InPS3 (Cmc21)

This crystal was modelled from InAsS3 (Cmc21) by replacing As by P.

Method
Structure relaxed by r2SCAN+D3(BJ) in our DFT code. Relaxed separately: the hybrid HSE06+D3(BJ) (our DFT code) and rVV10 (our DFT code).

Computing times, on virtual CPUs of a shared AMD EPYC server
Method | k-points | One run
r2SCAN+D3(BJ) (our DFT code) | 7×4×7 | 1.8 min on 1 CPU
rVV10 (our DFT code) | 7×4×7 | 74 s on 1 CPU
r2SCAN+rVV10 (VASP) | 7×4×7 | not given
TASK (VASP) | 7×4×7 | not given
DD-r2SCANH+SOC (our DFT code) | 4×2×4 | 5.5 min on 4 CPUs
HSE06+D3(BJ) (our DFT code) | 4×3×4 | 2 min on 1 CPU
One run is the wall time to compute the 10-atom cell from scratch, at fixed geometry with those k-points, plus any analysis of its bands, orbitals and charges, which differs between methods. One run of DD-r2SCANH+SOC (our DFT code) leaves out the run for its permittivity. Semilocal runs correct the energies, forces and stresses of HSE06+D3(BJ) (our DFT code) for a coarse k-mesh, and a single run's time leaves them out.

A machine-learned potential finds that this structure, once disturbed, distorts and gains at least 30 meV per atom. The formation energy's elemental references include orthorhombic P and the S8 molecule. HSE06+D3(BJ) (our DFT code): In tests on layered crystals, this functional made a layer's own lattice about 1% too small, and put the layers about 3% too close. The HSE06+D3(BJ) k-mesh is coarse, which can put its gap about 0.05 eV off.

Properties
Property | Method and value
Band gap (eV) | r2SCAN+D3(BJ) gives 0.52, HSE06+D3(BJ) gives 0.81, rVV10 gives 0.43
Formation energy (eV/atom) | r2SCAN+D3(BJ) gives −0.438, HSE06+D3(BJ) gives −0.438, rVV10 gives −0.372
Volume per atom (Å³) | r2SCAN+D3(BJ) gives 20.80, HSE06+D3(BJ) gives 19.79, rVV10 gives 21.73
Harmonic-mean electron mass (m_e) | r2SCAN+D3(BJ) gives 0.349, HSE06+D3(BJ) gives 0.328, rVV10 gives 0.356

In r2SCAN+D3(BJ) the gap is indirect; the valence edge is mainly S p and P s; the conduction edge is mainly P p and S p.

Stability
At 0 K, r2SCAN+D3(BJ) finds it unstable, with imaginary vibration at the zone centre (down to 176i cm⁻¹).

Structure
data_InPS3
_symmetry_space_group_name_H-M 'Cmc21'
_symmetry_Int_Tables_number 36
_cell_length_a 3.649
_cell_length_b 18.548
_cell_length_c 6.146
_cell_angle_alpha 90
_cell_angle_beta 90
_cell_angle_gamma 90
loop_
_atom_site_label
_atom_site_fract_x
_atom_site_fract_y
_atom_site_fract_z
S1 0 0.0818 0.6495
S2 0 0.2465 0.3568
S3 0 0.5867 0.1892
P1 0 0.6412 0.495
In1 0 0.168 0.9964